Computed properties of Nb4BSi (P4/mcc)

The starting structure is a calculated one from the Alexandria database (agm005878057).

The geometry is from r2SCAN (our DFT code, 500 eV cutoff) under symmetry constraints. Single-point runs followed with the hybrid HSE06 (our DFT code). Values from PBEsol (our DFT code) follow a separate relaxation.

Computing times, on virtual CPUs of a shared AMD EPYC server
Method | k-points | One run
r2SCAN (our DFT code) | 5×5×6 | 48 s on 1 CPU
r2SCAN (VASP) | 5×5×6 | not given
PBEsol (our DFT code) | 5×5×6 | 24 s on 1 CPU
MGGAC (VASP) | 5×5×6 | not given
r2SCAN (our DFT code, second run) | 5×5×6 | 37 s on 1 CPU
HSE06 (our DFT code) | 5×5×6 | 53 s on 4 CPUs
One run is the wall time to compute the 12-atom cell from scratch, at fixed geometry with those k-points, plus any analysis of its bands, orbitals and charges, which differs between methods.

HSE06 tends to make a metal's bands too wide and its moments too large, so a GGA is often nearer to measurement. The density of states is a broadened average over interpolated bands, and can be 20% or more from the value at the Fermi level itself.

The crystal is tetragonal (P4/mcc). Its primitive cell in JSON:
{"lattice_angstrom": [[5.9873, 0.0, 0.0], [0.0, 5.9873, 0.0], [0.0, 0.0, 5.0183]], "species": ["B", "B", "Si", "Si", "Nb", "Nb", "Nb", "Nb", "Nb", "Nb", "Nb", "Nb"], "fractional": [[0.5, 0.5, 0.25], [0.5, 0.5, 0.75], [0.0, 0.0, 0.25], [0.0, 0.0, 0.75], [0.181, 0.3518, 0.0], [0.819, 0.6482, 0.0], [0.6482, 0.181, 0.0], [0.3518, 0.819, 0.0], [0.181, 0.6482, 0.5], [0.819, 0.3518, 0.5], [0.6482, 0.819, 0.5], [0.3518, 0.181, 0.5]]}

Formation energy (eV/atom): r2SCAN gives −0.610, PBEsol gives −0.602
Volume per atom (Å³): r2SCAN gives 14.99, PBEsol gives 14.69
Bulk modulus (GPa): PBEsol gives 218
Density of states within 0.4 eV of E_F (states/eV per atom): r2SCAN gives 0.46, HSE06 gives 0.36, PBEsol gives 0.50

It has no band gap in r2SCAN, and the states at the Fermi level are mainly Nb d. It has none in HSE06 either.

At 0 K, PBEsol finds no imaginary vibration at the zone centre, though the machine-learned potential MACE-MPA-0 finds it unstable, with imaginary vibration at the zone centre (down to 81i cm⁻¹).